Trigonal Ga2B4As3N3 from first principles

Ga2B4As3N3 was built from Ga2B4As3Sb3 (P3m1; itself made from BAs by substitution) by replacing Sb by N.

Structure relaxed by r2SCAN in our DFT code. Relaxed separately: PBEsol (our DFT code) and the machine-learned potential MACE-MPA-0.

Computing times, on virtual CPUs of a shared AMD EPYC server
Method | k-points | One run
r2SCAN (our DFT code) | 11×11×2 | 54 s on 1 CPU
r2SCAN (VASP) | 11×11×2 | not given
PBEsol (our DFT code) | 11×11×2 | 30 s on 1 CPU
HSE06 (our DFT code) | 10×10×2 | 98 s on 4 CPUs
MACE-MPA-0 | n/a | under 1 s on 1 CPU
One run is the wall time to compute the 12-atom cell from scratch, at fixed geometry with those k-points, plus any analysis of its bands, orbitals and charges, which differs between methods.

An atom moved by 2.4 Å as the cell relaxed, so its bonds may not be those that it was built with. The cell's proportions changed by 51% as it relaxed. A machine-learned potential finds that this structure, once disturbed, distorts and gains at least 21 meV per atom. The density of states is a broadened average over interpolated bands, and can be 20% or more from the value at the Fermi level itself.

Trigonal, P3m1 (No. 156), with a = 2.758 Å, c = 21.087 Å
B 1c (2/3, 1/3, 0.6333), 1b (1/3, 2/3, 0.4812), 1a (0, 0, 0.3834), 1c (2/3, 1/3, 0.2848)
Ga 1a (0, 0, 0.8933), 1b (1/3, 2/3, 0.1658)
As 1a (0, 0, 0.0134), 1c (2/3, 1/3, 0.7283), 1b (1/3, 2/3, 0.5823)
N 1a (0, 0, 0.4595), 1c (2/3, 1/3, 0.3611), 1b (1/3, 2/3, 0.2636)

Property | r2SCAN | PBEsol | MACE-MPA-0
Formation energy (eV/atom) | −0.162 | −0.220 | −0.180
Volume per atom (Å³) | 11.57 | 11.14 | 12.21
Density of states within 0.4 eV of E_F (states/eV per atom) | 0.14 | 0.15 | n/a
Highest phonon at Γ (cm⁻¹) | n/a | 1015 | 947

It has no band gap in r2SCAN. It has none in HSE06 either.

At 0 K, PBEsol finds it unstable, with imaginary vibration at the zone centre (down to 29i cm⁻¹).